Mg5SSe4 (I4/mmm)

This crystal was modelled from Pb5SSe4 (I4/mmm) by replacing Pb by Mg.

We optimised the atoms and lattice with plane-wave r2SCAN in our DFT code, keeping the symmetry. For comparison we relaxed it with PBEsol (VASP), the machine-learned potential MACE-MPA-0 and BEEF-vdW (VASP).

Computing times, on virtual CPUs of a shared AMD EPYC server
Method | k-points | One run
r2SCAN (our DFT code) | 8×8×8 | 78 s on 1 CPU
r2SCAN (VASP) | 8×8×8 | not given
PBEsol (VASP) | 8×8×8 | not given
BEEF-vdW (VASP) | 8×8×8 | not given
HSE06 (our DFT code) | 5×5×5 | 41 s on 4 CPUs
HSEsol (our DFT code) | 5×5×5 | 37 s on 4 CPUs
MACE-MPA-0 | n/a | under 1 s on 1 CPU
One run is the wall time to compute the 10-atom cell from scratch, at fixed geometry with those k-points, plus any analysis of its bands, orbitals and charges, which differs between methods.

The formation energy's elemental references include the S8 molecule. BEEF-vdW is a GGA with nonlocal correlation for dispersion forces, fitted with surface chemistry in mind. BEEF-vdW typically makes a semiconductor's gap 0.9 eV too narrow.

Property | r2SCAN | PBEsol | MACE-MPA-0 | BEEF-vdW
Band gap (eV) | 2.64 | 1.92 | n/a | 2.05
Formation energy (eV/atom) | −1.498 | −1.301 | −1.273 | −1.294
Volume per atom (Å³) | 19.93 | 19.66 | 20.23 | 20.49
Bulk modulus (GPa) | n/a | n/a | 63 | n/a
Harmonic-mean hole mass (m_e) | 0.43 | 0.37 | n/a | n/a

In r2SCAN the gap is indirect; the valence edge is mainly Se p; the conduction edge is mainly Mg s.

At 0 K, MACE-MPA-0 finds no imaginary vibration in a supercell of 40 atoms.

The crystal is tetragonal (I4/mmm). Its primitive cell in extended XYZ format, in Å:
10
Lattice="0 -3.8354 0 -3.8354 0 0 1.9177 -1.9177 -13.5454" pbc="T T T"
S -1.918 -1.918 0
Se -1.918 -1.918 -10.878
Se 0 -3.835 -2.667
Se -1.918 -1.918 -5.386
Se 0 -3.835 -8.16
Mg 0 0 0
Mg -1.918 -1.918 -8.124
Mg 0 -3.835 -5.421
Mg -1.918 -1.918 -2.598
Mg 0 -3.835 -10.947